Relaxed structures: La2Rh4NiPdB2

In La2Rh4NiPdB2, every Pd atom was replaced by Fe, Co, Cu or Pt. Each began in the structure of La2Rh4NiPdB2, and the atoms and the lattice relaxed within its symmetry.

La2Rh4NiPdB2 (I4/mmm), relaxed in WC (SIESTA):
{"group": "I4/mmm", "cell": {"a": 6.014, "c": 8.369}, "sites": [["B", "4e", 0, 0, 0.2606], ["La", "4c", 0, 0.5, 0], ["Ni", "2b", 0, 0, 0.5], ["Pd", "2a", 0, 0, 0], ["Rh", "8f", 0.25, 0.25, 0.25]]}

La2Rh4FeNiB2 (I4/mmm), spin-polarized, relaxed in PBEsol (our DFT code):
{"group": "I4/mmm", "cell": {"a": 5.968, "c": 8.144}, "sites": [["B", "4e", 0, 0, 0.2492], ["Fe", "2a", 0, 0, 0], ["La", "4c", 0, 0.5, 0], ["Ni", "2b", 0, 0, 0.5], ["Rh", "8f", 0.25, 0.25, 0.25]]}

La2Rh4CoNiB2 (I4/mmm), spin-polarized, relaxed in PBEsol (our DFT code):
{"group": "I4/mmm", "cell": {"a": 5.963, "c": 8.097}, "sites": [["B", "4e", 0, 0, 0.2475], ["Co", "2a", 0, 0, 0], ["La", "4c", 0, 0.5, 0], ["Ni", "2b", 0, 0, 0.5], ["Rh", "8f", 0.25, 0.25, 0.25]]}

La2Rh4CuNiB2 (I4/mmm), relaxed in PBEsol (our DFT code):
{"group": "I4/mmm", "cell": {"a": 5.991, "c": 8.223}, "sites": [["B", "4e", 0, 0, 0.2547], ["Cu", "2a", 0, 0, 0], ["La", "4c", 0, 0.5, 0], ["Ni", "2b", 0, 0, 0.5], ["Rh", "8f", 0.25, 0.25, 0.25]]}

La2Rh4NiPtB2 (I4/mmm), relaxed in WC (SIESTA):
{"group": "I4/mmm", "cell": {"a": 6.046, "c": 8.32}, "sites": [["B", "4e", 0, 0, 0.2604], ["La", "4c", 0, 0.5, 0], ["Ni", "2b", 0, 0, 0.5], ["Pt", "2a", 0, 0, 0], ["Rh", "8f", 0.25, 0.25, 0.25]]}
